Relaxed structures: MgCdCl4

A uniaxial stress strained a sheet of MgCdCl4 in its plane, at right angles to a shortest lattice vector. Positive strain is tensile. The atoms and the rest of the lattice relaxed, so that the only stress is the imposed one.

A sheet of MgCdCl4, +1% uniaxial strain in its plane, at right angles to a shortest lattice vector, relaxed in PBEsol (GPAW):
6
Lattice="0 3.6909 0 -6.5078 0 0 0 0 15.8701" pbc="T T F"
Cl -4.425 0 6.517
Cl -1.011 1.845 6.551
Mg 0 0 7.935
Cd -3.254 1.845 7.935
Cl -5.497 1.845 9.319
Cl -2.083 0 9.353

A sheet of MgCdCl4, +2% uniaxial strain in its plane, at right angles to a shortest lattice vector, relaxed in PBEsol (GPAW):
6
Lattice="0 3.6809 0 -6.5722 0 0 0 0 15.8701" pbc="T T F"
Cl -4.47 0 6.523
Cl -1.022 1.84 6.557
Mg 0 0 7.935
Cd -3.286 1.84 7.935
Cl -2.102 0 9.347
Cl -5.55 1.84 9.313

A sheet of MgCdCl4, +4% uniaxial strain in its plane, at right angles to a shortest lattice vector, relaxed in PBEsol (GPAW):
6
Lattice="0 3.6625 0 -6.7011 0 0 0 0 15.8701" pbc="T T F"
Cl -4.557 0 6.537
Cl -1.043 1.831 6.569
Mg 0 0 7.935
Cd -3.351 1.831 7.935
Cl -2.144 0 9.333
Cl -5.658 1.831 9.301

A sheet of MgCdCl4, +4% uniaxial strain in its plane, at right angles to a shortest lattice vector, other dimensions held, relaxed in PBEsol (GPAW):
6
Lattice="0 3.7016 0 -6.7011 0 0 0 0 15.8701" pbc="T T F"
Cl -4.553 0 6.548
Cl -1.041 1.851 6.576
Mg 0 0 7.935
Cd -3.351 1.851 7.935
Cl -2.148 0 9.322
Cl -5.66 1.851 9.294
